Monoclinic ScBSO2 from first principles

ScBSO2 was modelled from InBO3 (R-3c) by replacing In by Al, then replacing Al by Sc, then replacing 33.3% of the O by S in an ordered pattern.

How was it computed?
Structure relaxed by PBE in a DFT program. Also run on that structure: the hybrid B3LYP. Relaxed separately: the machine-learned potential MACE-MPA-0.

Computing times, on virtual CPUs of a shared Intel Xeon (Granite Rapids) server
Method | k-points | One run
PBE | 6×6×6 | 81 s on 1 CPU
r2SCAN | 6×6×6 | 2.9 min on 2 CPUs
B3LYP | 4×4×4 | 6.6 min on 1 CPU
MACE-MPA-0 | n/a | under 1 s on 1 CPU
One run is the wall time to compute the 10-atom cell from scratch, at fixed geometry with those k-points, plus any analysis of its bands, orbitals and charges, which differs between methods.

The cell's proportions changed by 24% as it relaxed. The formation energy's elemental references include the S8 molecule. In PBE, the conduction edge lies off the points of symmetry and was only roughly located, which at times puts the electron mass 10% or more off.

What does the calculation predict?
Band gap (eV): PBE gives 3.08, B3LYP gives 4.74
Formation energy (eV/atom): PBE gives −2.326, MACE-MPA-0 gives −2.435
Volume per atom (Å³): PBE gives 12.69, MACE-MPA-0 gives 12.67
Bulk modulus (GPa): PBE gives 112, MACE-MPA-0 gives 116
Harmonic-mean electron mass (m_e): PBE gives 1.595
Shear modulus (GPa): PBE gives 46, MACE-MPA-0 gives 45

In PBE the gap is indirect; the valence edge is mainly S p and O p; the conduction edge is mainly Sc d.

What is known of its stability?
At 0 K, PBE finds no imaginary vibration at the zone centre.

Where are the atoms?
{"space_group": "Cc (No. 9)", "abc_angstrom": [8.784, 5.177, 6.943], "angles": [90, 126.53, 90], "sites": [["B", "4a", 0.0247, 0.7073, 0.2521], ["O", "4a", 0.1575, 0.1507, 0.7524], ["O", "4a", 0.0013, 0.4436, 0.2359], ["S", "4a", 0.3609, 0.4018, 0.2744], ["Sc", "4a", 0.2056, 0.1734, 0.4852]]}